Relaxed structures: Sn2GeSi3N8

Biaxial strain was applied to Sn2GeSi3N8 in the (001) plane. Positive strain is tensile. Indices refer to the conventional cell of the ordered crystal (Pm). The atoms and the rest of the lattice relaxed, so that the only stress is the imposed one.

Sn2GeSi3N8 (Pm), +1.2% biaxial strain in the (001) plane, relaxed in PBEsol (VASP):
{"group": "Pm", "cell": {"a": 7.975, "b": 3.13, "c": 8.083, "beta": 118.38}, "sites": [["Ge", "1a", 0.4177, 0, 0.1837], ["N", "1a", 0.2882, 0, 0.3271], ["N", "1a", 0.6804, 0, 0.3339], ["N", "1a", 0.7177, 0, 0.0048], ["N", "1a", 0.9868, 0, 0.7114], ["N", "1b", 0.3235, 0.5, 0.6446], ["N", "1b", 0.3575, 0.5, 0.0425], ["N", "1b", 0.673, 0.5, 0.619], ["N", "1b", 0.9776, 0.5, 0.3151], ["Si", "1a", 0.7458, 0, 0.5703], ["Si", "1a", 0.8436, 0, 0.2475], ["Si", "1b", 0.2291, 0.5, 0.401], ["Sn", "1b", 0.1537, 0.5, 0.7646], ["Sn", "1b", 0.6053, 0.5, 0.8346]]}

Sn2GeSi3N8 (Pm), +2.4% biaxial strain in the (001) plane, relaxed in PBEsol (VASP):
{"group": "Pm", "cell": {"a": 7.944, "b": 3.167, "c": 8.179, "beta": 119.03}, "sites": [["Ge", "1a", 0.4113, 0, 0.1839], ["N", "1a", 0.2883, 0, 0.3315], ["N", "1a", 0.6777, 0, 0.3323], ["N", "1a", 0.7149, 0, 0.0043], ["N", "1a", 0.9907, 0, 0.7063], ["N", "1b", 0.3271, 0.5, 0.6462], ["N", "1b", 0.3486, 0.5, 0.0459], ["N", "1b", 0.6777, 0.5, 0.6188], ["N", "1b", 0.9752, 0.5, 0.314], ["Si", "1a", 0.7472, 0, 0.5676], ["Si", "1a", 0.8413, 0, 0.2467], ["Si", "1b", 0.2294, 0.5, 0.4037], ["Sn", "1b", 0.1573, 0.5, 0.765], ["Sn", "1b", 0.6131, 0.5, 0.8338]]}

Sn2GeSi3N8 (Pm), +3.6% biaxial strain in the (001) plane, relaxed in PBEsol (VASP):
{"group": "Pm", "cell": {"a": 7.91, "b": 3.204, "c": 8.136, "beta": 117.93}, "sites": [["Ge", "1a", 0.2209, 0, 0.8162], ["N", "1a", 0.2931, 0, 0.2985], ["N", "1a", 0.3444, 0, 0.6693], ["N", "1a", 0.7096, 0, 0.9964], ["N", "1a", 0.953, 0, 0.6646], ["N", "1b", 0.0634, 0.5, 0.3813], ["N", "1b", 0.2907, 0.5, 0.9514], ["N", "1b", 0.66, 0.5, 0.687], ["N", "1b", 0.6828, 0.5, 0.3523], ["Si", "1a", 0.183, 0, 0.4347], ["Si", "1a", 0.5932, 0, 0.754], ["Si", "1b", 0.8236, 0.5, 0.5937], ["Sn", "1b", 0.3952, 0.5, 0.2344], ["Sn", "1b", 0.787, 0.5, 0.1662]]}

Sn2GeSi3N8 (Pm), +3.6% biaxial strain in the (001) plane, other dimensions held, relaxed in PBEsol (VASP):
{"group": "Pm", "cell": {"a": 8.065, "b": 3.204, "c": 8.274, "beta": 118.6}, "sites": [["Ge", "1a", 0.4122, 0, 0.1883], ["N", "1a", 0.2883, 0, 0.3349], ["N", "1a", 0.6779, 0, 0.3329], ["N", "1a", 0.707, 0, 0.001], ["N", "1a", 0.9951, 0, 0.6998], ["N", "1b", 0.326, 0.5, 0.6458], ["N", "1b", 0.3463, 0.5, 0.0502], ["N", "1b", 0.6869, 0.5, 0.6238], ["N", "1b", 0.9724, 0.5, 0.3082], ["Si", "1a", 0.7536, 0, 0.5691], ["Si", "1a", 0.8373, 0, 0.2422], ["Si", "1b", 0.2256, 0.5, 0.404], ["Sn", "1b", 0.1608, 0.5, 0.7696], ["Sn", "1b", 0.6105, 0.5, 0.8302]]}
